Crystal record: PrMn4Fe2Ge6 (Cmm2)

The starting structure is that of ErMn4Fe2Sn6 (Cmm2), with Er replaced by Pr, and Sn replaced by Ge.

Method
VASP relaxed the atoms and the lattice in PBE, with PBE PAW potentials (Mn_pv, Fe_pv, Ge_d, Pr_3), a 520 eV cutoff, Gaussian smearing of 0.1 eV and 6×6×2 k-points along the computed cell's own vectors. The spins are collinear and spin–orbit coupling is left out, so no moment has an orbital part. An atom's moment is the part within a sphere round it, so the atoms' moments needn't add up to the cell's. In a test, such moments on V to Ni lay typically 0.2 to 0.4 μB from measured ordered moments. In a test, a search of spin orders like the one below ended with antiparallel spins for three in four known antiferromagnets, and with parallel ones for seven in eight ferromagnets.

Computing times, on virtual CPUs of a shared Intel Xeon server
Method | k-points | Work | Runs | Total CPU time
PBE (VASP) | 6×6×2 | 1 cell of 26 atoms, relaxed | 7 | 24 h
A total includes any relaxation, mostly from another method's geometry, and further runs for band edges, spin states, other properties or references, whose cells and meshes can differ.

The 4f electrons of Pr are frozen in the core, as in Pr³⁺, so no computed moment includes theirs. By Hund's rules the free ion has 3.2 μB, from spin and orbit together, and a crystal's field can lower that. The PBE formation energy is against the pure elements, each relaxed by the same method, and has no fitted corrections. In a test on known compounds, such values lay typically 0.05 eV per atom from measured enthalpies, and over 0.18 in one case of ten. It doesn't show whether the crystal is stable against other compounds.

Structure
The crystal is orthorhombic (Cmm2). Its 26-atom cell in fractional coordinates:
a, b, c = 5.183, 5.194, 16.467 Å; α, β, γ = 90°, 90°, 60.07°
Mn 0 0 0.8733
Mn 0 0.5 0.6261
Mn 0.5 0.5 0.6261
Mn 0 0 0.6264
Mn 0 0 0.3733
Mn 0 0.5 0.1261
Mn 0.5 0.5 0.1261
Mn 0 0 0.1264
Fe 0 0.5 0.8739
Fe 0.5 0.5 0.8739
Fe 0 0.5 0.3739
Fe 0.5 0.5 0.3739
Ge 0.1668 0.6664 0.0015
Ge 0.8332 0.3336 0.0015
Ge 0.1681 0.6637 0.7494
Ge 0.8319 0.3363 0.7494
Ge 0.5 0 0.8252
Ge 0.5 0 0.6733
Ge 0.1668 0.6664 0.5015
Ge 0.8332 0.3336 0.5015
Ge 0.1681 0.6637 0.2494
Ge 0.8319 0.3363 0.2494
Ge 0.5 0 0.3252
Ge 0.5 0 0.1733
Pr 0.5 0 0.9997
Pr 0.5 0 0.4997

Spin moments in μB, without the 4f electrons of Pr, in the same order of atoms:
PBE: 2.30 2.02 2.02 2.10 −2.30 −2.02 −2.02 −2.10 1.87 1.87 −1.87 −1.87 0.02 0.02 −0.10 −0.10 −0.09 −0.10 −0.02 −0.02 0.10 0.10 0.09 0.10 0.03 −0.03

Results
Property | Method and value
Net spin moment of the 26-atom cell, without the 4f electrons of Pr | PBE gives 0.00 μB
Formation energy | PBE gives −0.251 eV/atom
Volume | PBE gives 14.77 Å³ per atom

In PBE the state given has antiparallel spins that cancel, and no gap or one of under 0.1 eV. Its spins started with sizes of 4 μB on Mn and 3 μB on Fe. The cell was doubled to hold this order. The crystal was first relaxed from a start with parallel spins, and two other patterns of signs were then tried at that geometry. The lower lay 9 meV per atom of Fe or Mn below the first state, so it was relaxed in its turn and is the one given. The first had parallel spins, with a net moment of 23.00 μB for this cell. So small a difference leaves the true order open. The relaxation kept the symmetry of the atoms and their starting spins. Any distortions of under 0.02 Å were then averaged out.